Computed properties of TbCoAgB2 (I-4m2)

This crystal was built from ErCoCuB2 (I-4m2; itself made from ErCo2B2 by substitution) by replacing Cu by Ag, then replacing Er by Tb.

How was it computed?
Structure relaxed by PBEsol in the program VASP. Also run on that structure: r2SCAN (VASP). Relaxed separately: the machine-learned potential PET-OMat-S.

Computing times, on virtual CPUs of a shared server
Method | k-points | One run
PBEsol (VASP) | 10×10×10 | 2.2 min on 6 CPUs
r2SCAN (VASP) | 10×10×10 | 32 min on 6 CPUs
PET-OMat-S | n/a | under 1 s on 1 CPU
One run is the wall time to compute the 5-atom cell from scratch, at fixed geometry with those k-points, plus any analysis of its bands, orbitals and charges, which differs between methods.

PBEsol: Without U the 4f levels lie too near the Fermi level. r2SCAN: Without U the 4f levels lie too near the Fermi level. Bulk TbCoAgB2 was computed with parallel spins. At its relaxed geometry under PBEsol, one antiparallel start ends within 15 meV per magnetic atom, so the true order is left open.

Where are the atoms?
The crystal is tetragonal (I-4m2). Its primitive cell in JSON:
{"lattice_angstrom": [[-3.6654, 0.0, 0.0], [0.0, 3.6654, 0.0], [1.8327, -1.8327, -4.5479]], "species": ["B", "B", "Co", "Ag", "Tb"], "fractional": [[0.5953, 0.5953, 0.1905], [0.4047, 0.4047, 0.8095], [0.25, 0.75, 0.5], [0.75, 0.25, 0.5], [0.0, 0.0, 0.0]]}

What does the calculation predict?
Property | Method and value
Formation energy (eV/atom) | PBEsol gives −0.121, PET-OMat-S gives −0.063
Spin moment per atom (μB) | PBEsol gives 1.23, r2SCAN gives 1.50
Volume per atom (Å³) | PBEsol gives 12.22, PET-OMat-S gives 12.88
Bulk modulus (GPa) | PET-OMat-S gives 150

It has no band gap in PBEsol, and the states at the Fermi level are mainly Tb f and Co d.

What is known of its stability?
At 0 K, PET-OMat-S finds no imaginary vibration in a supercell of 40 atoms.